Relaxed structures: MnSb2S4

Biaxial strain was applied to MnSb2S4 in the (001) plane. Positive strain is tensile. Indices refer to the conventional cell of the ordered crystal (C2/m). The atoms and the rest of the lattice relaxed, so that the only stress is the imposed one.

MnSb2S4 (C2/m), spin-polarized, relaxed in r2SCAN+rVV10 (VASP):
{"group": "C2/m", "cell": {"a": 12.568, "b": 3.802, "c": 15.048, "beta": 114.04}, "sites": [["Mn", "2a", 0, 0, 0], ["Mn", "2c", 0, 0, 0.5], ["S", "4i", 0.0072, 0, 0.1681], ["S", "4i", 0.1119, 0.5, 0.4583], ["S", "4i", 0.1561, 0.5, 0.0379], ["S", "4i", 0.1618, 0, 0.6732], ["Sb", "4i", 0.1452, 0.5, 0.869], ["Sb", "4i", 0.2307, 0, 0.3733]]}

MnSb2S4 (C2/m), spin-polarized, relaxed in rev-vdW-DF2 (VASP):
{"group": "C2/m", "cell": {"a": 12.503, "b": 3.822, "c": 14.655, "beta": 114.93}, "sites": [["Mn", "2a", 0, 0, 0], ["Mn", "2c", 0, 0, 0.5], ["S", "4i", 0.0099, 0, 0.1701], ["S", "4i", 0.1053, 0.5, 0.4515], ["S", "4i", 0.1571, 0.5, 0.0408], ["S", "4i", 0.1642, 0, 0.6759], ["Sb", "4i", 0.1477, 0.5, 0.8639], ["Sb", "4i", 0.2242, 0, 0.3716]]}

MnSb2S4 (C2/m), -1.5% biaxial strain in the (001) plane, spin-polarized, relaxed in r2SCAN+rVV10 (VASP):
{"group": "C2/m", "cell": {"a": 12.38, "b": 3.744, "c": 15.303, "beta": 113.42}, "sites": [["Mn", "2a", 0, 0, 0], ["Mn", "2c", 0, 0, 0.5], ["S", "4i", 0.0099, 0, 0.1669], ["S", "4i", 0.1148, 0.5, 0.4618], ["S", "4i", 0.1555, 0.5, 0.0355], ["S", "4i", 0.1589, 0, 0.6724], ["Sb", "4i", 0.1454, 0.5, 0.8694], ["Sb", "4i", 0.2296, 0, 0.3726]]}

MnSb2S4 (C2/m), -1.5% biaxial strain in the (001) plane, spin-polarized, relaxed in rev-vdW-DF2 (VASP):
{"group": "C2/m", "cell": {"a": 12.315, "b": 3.764, "c": 14.855, "beta": 114.31}, "sites": [["Mn", "2a", 0, 0, 0], ["Mn", "2c", 0, 0, 0.5], ["S", "4i", 0.0127, 0, 0.1693], ["S", "4i", 0.1078, 0.5, 0.4549], ["S", "4i", 0.1562, 0.5, 0.0385], ["S", "4i", 0.1615, 0, 0.676], ["Sb", "4i", 0.1479, 0.5, 0.864], ["Sb", "4i", 0.2233, 0, 0.3706]]}

MnSb2S4 (C2/m), -0.75% biaxial strain in the (001) plane, spin-polarized, relaxed in r2SCAN+rVV10 (VASP):
{"group": "C2/m", "cell": {"a": 12.475, "b": 3.773, "c": 15.172, "beta": 113.71}, "sites": [["Mn", "2a", 0, 0, 0], ["Mn", "2c", 0, 0, 0.5], ["S", "4i", 0.0084, 0, 0.1675], ["S", "4i", 0.1134, 0.5, 0.4601], ["S", "4i", 0.1558, 0.5, 0.0367], ["S", "4i", 0.1603, 0, 0.6728], ["Sb", "4i", 0.1454, 0.5, 0.8692], ["Sb", "4i", 0.2302, 0, 0.373]]}

MnSb2S4 (C2/m), -0.75% biaxial strain in the (001) plane, spin-polarized, relaxed in rev-vdW-DF2 (VASP):
{"group": "C2/m", "cell": {"a": 12.409, "b": 3.793, "c": 14.747, "beta": 114.64}, "sites": [["Mn", "2a", 0, 0, 0], ["Mn", "2c", 0, 0, 0.5], ["S", "4i", 0.0113, 0, 0.1697], ["S", "4i", 0.1064, 0.5, 0.4531], ["S", "4i", 0.1566, 0.5, 0.0397], ["S", "4i", 0.163, 0, 0.6761], ["Sb", "4i", 0.1478, 0.5, 0.8639], ["Sb", "4i", 0.2237, 0, 0.3711]]}

MnSb2S4 (C2/m), +0.75% biaxial strain in the (001) plane, spin-polarized, relaxed in r2SCAN+rVV10 (VASP):
{"group": "C2/m", "cell": {"a": 12.663, "b": 3.83, "c": 14.942, "beta": 114.32}, "sites": [["Mn", "2a", 0, 0, 0], ["Mn", "2c", 0, 0, 0.5], ["S", "4i", 0.0058, 0, 0.1686], ["S", "4i", 0.1108, 0.5, 0.4567], ["S", "4i", 0.1565, 0.5, 0.039], ["S", "4i", 0.163, 0, 0.6733], ["Sb", "4i", 0.1451, 0.5, 0.8689], ["Sb", "4i", 0.2313, 0, 0.3737]]}

MnSb2S4 (C2/m), +0.75% biaxial strain in the (001) plane, spin-polarized, relaxed in rev-vdW-DF2 (VASP):
{"group": "C2/m", "cell": {"a": 12.597, "b": 3.85, "c": 14.569, "beta": 115.22}, "sites": [["Mn", "2a", 0, 0, 0], ["Mn", "2c", 0, 0, 0.5], ["S", "4i", 0.0084, 0, 0.1702], ["S", "4i", 0.1045, 0.5, 0.45], ["S", "4i", 0.1577, 0.5, 0.0419], ["S", "4i", 0.1652, 0, 0.6756], ["Sb", "4i", 0.1476, 0.5, 0.864], ["Sb", "4i", 0.2246, 0, 0.3721]]}

MnSb2S4 (C2/m), +1.5% biaxial strain in the (001) plane, spin-polarized, relaxed in r2SCAN+rVV10 (VASP):
{"group": "C2/m", "cell": {"a": 12.758, "b": 3.859, "c": 14.847, "beta": 114.62}, "sites": [["Mn", "2a", 0, 0, 0], ["Mn", "2c", 0, 0, 0.5], ["S", "4i", 0.0046, 0, 0.169], ["S", "4i", 0.1098, 0.5, 0.4552], ["S", "4i", 0.1569, 0.5, 0.0402], ["S", "4i", 0.1641, 0, 0.6733], ["Sb", "4i", 0.1448, 0.5, 0.8689], ["Sb", "4i", 0.2319, 0, 0.3741]]}

MnSb2S4 (C2/m), +1.5% biaxial strain in the (001) plane, spin-polarized, relaxed in rev-vdW-DF2 (VASP):
{"group": "C2/m", "cell": {"a": 12.69, "b": 3.879, "c": 14.493, "beta": 115.48}, "sites": [["Mn", "2a", 0, 0, 0], ["Mn", "2c", 0, 0, 0.5], ["S", "4i", 0.0071, 0, 0.1704], ["S", "4i", 0.1039, 0.5, 0.4487], ["S", "4i", 0.1583, 0.5, 0.043], ["S", "4i", 0.166, 0, 0.6753], ["Sb", "4i", 0.1474, 0.5, 0.8642], ["Sb", "4i", 0.2252, 0, 0.3725]]}

MnSb2S4 (C2/m), +1.5% biaxial strain in the (001) plane, other dimensions held, spin-polarized, relaxed in r2SCAN+rVV10 (VASP):
{"group": "C2/m", "cell": {"a": 12.758, "b": 3.859, "c": 15.086, "beta": 114.34}, "sites": [["Mn", "2a", 0, 0, 0], ["Mn", "2c", 0, 0, 0.5], ["S", "4i", 0.0046, 0, 0.1671], ["S", "4i", 0.1113, 0.5, 0.4576], ["S", "4i", 0.1561, 0.5, 0.0388], ["S", "4i", 0.1625, 0, 0.6713], ["Sb", "4i", 0.1444, 0.5, 0.8707], ["Sb", "4i", 0.233, 0, 0.3749]]}

MnSb2S4 (C2/m), +1.5% biaxial strain in the (001) plane, other dimensions held, spin-polarized, relaxed in rev-vdW-DF2 (VASP):
{"group": "C2/m", "cell": {"a": 12.69, "b": 3.879, "c": 14.694, "beta": 115.26}, "sites": [["Mn", "2a", 0, 0, 0], ["Mn", "2c", 0, 0, 0.5], ["S", "4i", 0.0072, 0, 0.1689], ["S", "4i", 0.1055, 0.5, 0.4511], ["S", "4i", 0.1577, 0.5, 0.0419], ["S", "4i", 0.1648, 0, 0.6739], ["Sb", "4i", 0.1469, 0.5, 0.8659], ["Sb", "4i", 0.2263, 0, 0.373]]}
